Relaxed structures: TlCuF3

One point defect at a time was put into TlCuF3: F vacancy (2-fold site); Cu vacancy; Tl vacancy. The perfect cell has 30 atoms. Its lattice was held, and the atoms relaxed.

TlCuF3 (I4/mcm), relaxed in PBEsol:
{"group": "I4/mcm", "cell": {"a": 5.948, "c": 7.894}, "sites": [["Cu", "4d", 0, 0.5, 0], ["F", "4b", 0, 0.5, 0.25], ["F", "8h", 0.2248, 0.2752, 0], ["Tl", "4a", 0, 0, 0.25]]}

A neutral F vacancy (2-fold site) in TlCuF3 (I4/mcm), 30-atom cell, relaxed in r2SCAN:
{"group": "I-42m", "cell": {"a": 6.023, "c": 23.54}, "sites": [["Cu", "4e", 0, 0, 0.085], ["Cu", "4e", 0, 0, 0.2522], ["Cu", "4e", 0, 0, 0.4174], ["F", "2b", 0, 0, 0.5], ["F", "4e", 0, 0, 0.1712], ["F", "4e", 0, 0, 0.3346], ["F", "8i", 0.2176, 0.2176, 0.9212], ["F", "8i", 0.2223, 0.2223, 0.2517], ["F", "8i", 0.2263, 0.2263, 0.582], ["Tl", "4c", 0, 0.5, 0], ["Tl", "8h", 0, 0.5, 0.1668]]}

A neutral F vacancy (2-fold site) in TlCuF3 (I4/mcm), 30-atom cell, relaxed in PBEsol:
{"group": "I-42m", "cell": {"a": 5.948, "c": 23.682}, "sites": [["Cu", "4e", 0, 0, 0.085], ["Cu", "4e", 0, 0, 0.2522], ["Cu", "4e", 0, 0, 0.4175], ["F", "2b", 0, 0, 0.5], ["F", "4e", 0, 0, 0.1712], ["F", "4e", 0, 0, 0.3348], ["F", "8i", 0.2208, 0.2208, 0.921], ["F", "8i", 0.2267, 0.2267, 0.2516], ["F", "8i", 0.2304, 0.2304, 0.5817], ["Tl", "4c", 0, 0.5, 0], ["Tl", "8h", 0, 0.5, 0.167]]}

A neutral Cu vacancy in TlCuF3 (I4/mcm), 30-atom cell, relaxed in r2SCAN:
{"group": "Fmmm", "cell": {"a": 8.517, "b": 8.517, "c": 23.54}, "sites": [["Cu", "4b", 0, 0, 0.5], ["Cu", "8i", 0, 0, 0.1681], ["Cu", "8i", 0, 0, 0.3294], ["F", "8g", 0.2114, 0, 0.5], ["F", "8h", 0, 0.2115, 0.5], ["F", "8i", 0, 0, 0.091], ["F", "8i", 0, 0, 0.2484], ["F", "8i", 0, 0, 0.4079], ["F", "16m", 0, 0.2175, 0.3285], ["F", "16n", 0.2179, 0, 0.1701], ["Tl", "8f", 0.25, 0.25, 0.25], ["Tl", "16j", 0.25, 0.25, 0.0805]]}

A neutral Cu vacancy in TlCuF3 (I4/mcm), 30-atom cell, relaxed in PBEsol:
{"group": "Fmmm", "cell": {"a": 8.412, "b": 8.412, "c": 23.682}, "sites": [["Cu", "4b", 0, 0, 0.5], ["Cu", "8i", 0, 0, 0.1686], ["Cu", "8i", 0, 0, 0.3298], ["F", "8g", 0.2152, 0, 0.5], ["F", "8h", 0, 0.2153, 0.5], ["F", "8i", 0, 0, 0.0916], ["F", "8i", 0, 0, 0.2487], ["F", "8i", 0, 0, 0.4084], ["F", "16m", 0, 0.2207, 0.329], ["F", "16n", 0.2217, 0, 0.1703], ["Tl", "8f", 0.25, 0.25, 0.25], ["Tl", "16j", 0.25, 0.25, 0.0801]]}

A neutral Tl vacancy in TlCuF3 (I4/mcm), 30-atom cell, relaxed in r2SCAN:
{"group": "I422", "cell": {"a": 6.023, "c": 23.54}, "sites": [["Cu", "4d", 0, 0.5, 0.25], ["Cu", "8f", 0, 0.5, 0.0816], ["F", "4c", 0, 0.5, 0], ["F", "8f", 0, 0.5, 0.1655], ["F", "8j", 0.218, 0.282, 0.25], ["F", "16k", 0.2125, 0.28, 0.9164], ["Tl", "2a", 0, 0, 0], ["Tl", "4e", 0, 0, 0.1664], ["Tl", "4e", 0, 0, 0.3399]]}

A neutral Tl vacancy in TlCuF3 (I4/mcm), 30-atom cell, relaxed in PBEsol:
{"group": "I422", "cell": {"a": 5.948, "c": 23.682}, "sites": [["Cu", "4d", 0, 0.5, 0.25], ["Cu", "8f", 0, 0.5, 0.0815], ["F", "4c", 0, 0.5, 0], ["F", "8f", 0, 0.5, 0.1656], ["F", "8j", 0.2219, 0.2781, 0.25], ["F", "16k", 0.2167, 0.2764, 0.9164], ["Tl", "2a", 0, 0, 0], ["Tl", "4e", 0, 0, 0.1661], ["Tl", "4e", 0, 0, 0.3395]]}
